Relaxed structures: In4GaAlAs6

One point defect at a time was put into In4GaAlAs6: Al interstitial; H interstitial. The perfect cell has 24 atoms. Its lattice was held, and the atoms relaxed.

In4GaAlAs6 (Pm), relaxed in r2SCAN (VASP):
{"group": "Pm", "cell": {"a": 7.298, "b": 4.219, "c": 10.349, "beta": 90.05}, "sites": [["Al", "1a", 0.0005, 0, 0.25], ["As", "1a", 0.3332, 0, 0.6679], ["As", "1a", 0.6673, 0, 0.3209], ["As", "1a", 0.9999, 0, 0.0136], ["As", "1b", 0.166, 0.5, 0.3204], ["As", "1b", 0.4999, 0.5, 0.0124], ["As", "1b", 0.8333, 0.5, 0.6679], ["Ga", "1b", 0.4999, 0.5, 0.2494], ["In", "1a", 0.3329, 0, 0.9221], ["In", "1a", 0.6666, 0, 0.5768], ["In", "1b", 0.1668, 0.5, 0.5765], ["In", "1b", 0.8338, 0.5, 0.9222]]}

In4GaAlAs6 (Pm), relaxed in PBEsol (GPAW):
{"group": "Pm", "cell": {"a": 7.276, "b": 4.21, "c": 10.318, "beta": 90.08}, "sites": [["Al", "1a", 0.0004, 0, 0.2506], ["As", "1a", 0.333, 0, 0.6677], ["As", "1a", 0.6673, 0, 0.3216], ["As", "1a", 0.9999, 0, 0.0128], ["As", "1b", 0.1659, 0.5, 0.321], ["As", "1b", 0.4999, 0.5, 0.0115], ["As", "1b", 0.8332, 0.5, 0.6679], ["Ga", "1b", 0.5, 0.5, 0.2502], ["In", "1a", 0.333, 0, 0.9216], ["In", "1a", 0.6666, 0, 0.5769], ["In", "1b", 0.1668, 0.5, 0.5765], ["In", "1b", 0.8339, 0.5, 0.9218]]}

A neutral Al interstitial in In4GaAlAs6 (Pm), 24-atom cell, relaxed in r2SCAN (VASP):
25
Lattice="-7.298 4.2192 -0.0035 7.298 4.2192 0.0035 -0.0049 -4.2192 -10.3493" pbc="T T T"
As -0.031 -4.168 -10.324
As -0.031 -0.051 -10.324
As 3.71 2.11 -10.229
Al -0.001 -0.02 -7.893
Ga -3.654 2.11 -7.944
Al -0.001 4.239 -7.893
Al 3.674 2.11 -7.77
As 2.402 -0.057 -7.197
As -4.896 0.057 -7.2
As -1.207 2.11 -7.228
As -1.132 -2.11 -7.128
Ga 3.627 2.11 -5.189
In -1.223 2.11 -4.597
In 2.31 -0.184 -4.519
In 2.31 4.403 -4.519
In 6.265 2.11 -4.443
As -2.453 0.017 -3.595
As 1.206 2.11 -3.604
As -2.453 4.202 -3.595
As 1.221 6.329 -3.249
In 1.236 2.11 -0.963
In -2.444 4.212 -0.952
In 4.854 4.227 -0.949
In 1.235 6.329 -0.606
As 3.658 2.11 -0.035

A neutral Al interstitial in In4GaAlAs6 (Pm), 24-atom cell, relaxed in PBEsol (GPAW):
25
Lattice="-7.2759 4.2104 -0.0051 7.2759 4.2104 0.0051 -0.0071 -4.2104 -10.3184" pbc="T T T"
As -0.041 -4.148 -10.297
As -0.041 -0.062 -10.297
As -3.568 -2.105 -10.241
Al -0.005 -0.02 -7.859
Ga -3.643 2.105 -7.903
Al -0.005 4.23 -7.859
Al 3.666 2.105 -7.786
As -4.878 0.043 -7.171
As 2.398 -0.043 -7.166
As -1.203 2.105 -7.201
As -1.14 -2.105 -7.086
Ga 3.626 2.105 -5.191
In -1.221 2.105 -4.579
In 2.293 -0.184 -4.498
In 2.293 4.394 -4.498
In 6.261 2.105 -4.409
As -2.451 0.011 -3.6
As 1.202 2.105 -3.598
As -2.451 4.2 -3.6
As 1.227 6.316 -3.205
In 1.235 2.105 -0.97
In -2.438 4.216 -0.971
In 4.838 4.205 -0.966
In 1.221 6.316 -0.567
As 3.645 2.105 -0.034

A neutral H interstitial in In4GaAlAs6 (Pm), 24-atom cell, relaxed in r2SCAN (VASP):
25
Lattice="-7.298 4.2192 -0.0035 7.298 4.2192 0.0035 -0.0049 -4.2192 -10.3493" pbc="T T T"
As -3.647 2.078 -10.255
As -0.053 0.03 -10.208
As 3.613 2.109 -10.222
As -0.021 4.231 -10.208
Al -0.109 0.01 -7.783
Ga -3.447 1.906 -7.834
Ga 3.601 2.224 -7.776
Al -0.006 4.247 -7.777
H 3.117 -0.871 -7.247
As -1.263 -2.104 -7.038
As -4.89 0.048 -7.027
As -1.124 2.115 -7.005
As 2.126 0.434 -6.865
In -1.235 2.12 -4.371
In 6.048 2.139 -4.389
In 2.424 4.273 -4.378
In 2.342 0.113 -4.263
As -2.474 4.238 -3.494
As -2.452 0.022 -3.425
As -6.118 2.152 -3.446
As 1.163 2.228 -3.349
In -2.456 4.19 -0.874
In 4.849 4.216 -0.788
In 1.186 6.339 -0.811
In 1.191 2.144 -0.735

A neutral H interstitial in In4GaAlAs6 (Pm), 24-atom cell, relaxed in PBEsol (GPAW):
25
Lattice="-7.2759 4.2104 -0.0051 7.2759 4.2104 0.0051 -0.0071 -4.2104 -10.3184" pbc="T T T"
As -3.644 2.089 -10.254
As -0.037 0.044 -10.181
As 3.612 2.126 -10.208
As -0.017 4.223 -10.167
Ga -3.44 1.765 -7.851
Al -0.115 0.047 -7.75
Ga 3.646 2.227 -7.757
Al -0.026 4.254 -7.729
H 2.977 -0.923 -7.278
As -1.229 -2.072 -7.013
As -1.165 2.143 -6.968
As 2.364 4.203 -6.961
As 2.175 0.417 -6.855
In 6.04 2.147 -4.378
In -1.251 2.118 -4.345
In 2.414 4.268 -4.329
In 2.352 0.114 -4.247
As -2.454 4.248 -3.481
As -6.095 2.162 -3.432
As 1.149 2.216 -3.35
As 4.832 4.229 -3.398
In -2.426 4.198 -0.874
In 4.849 4.227 -0.777
In 1.193 6.34 -0.809
In 1.174 2.136 -0.743
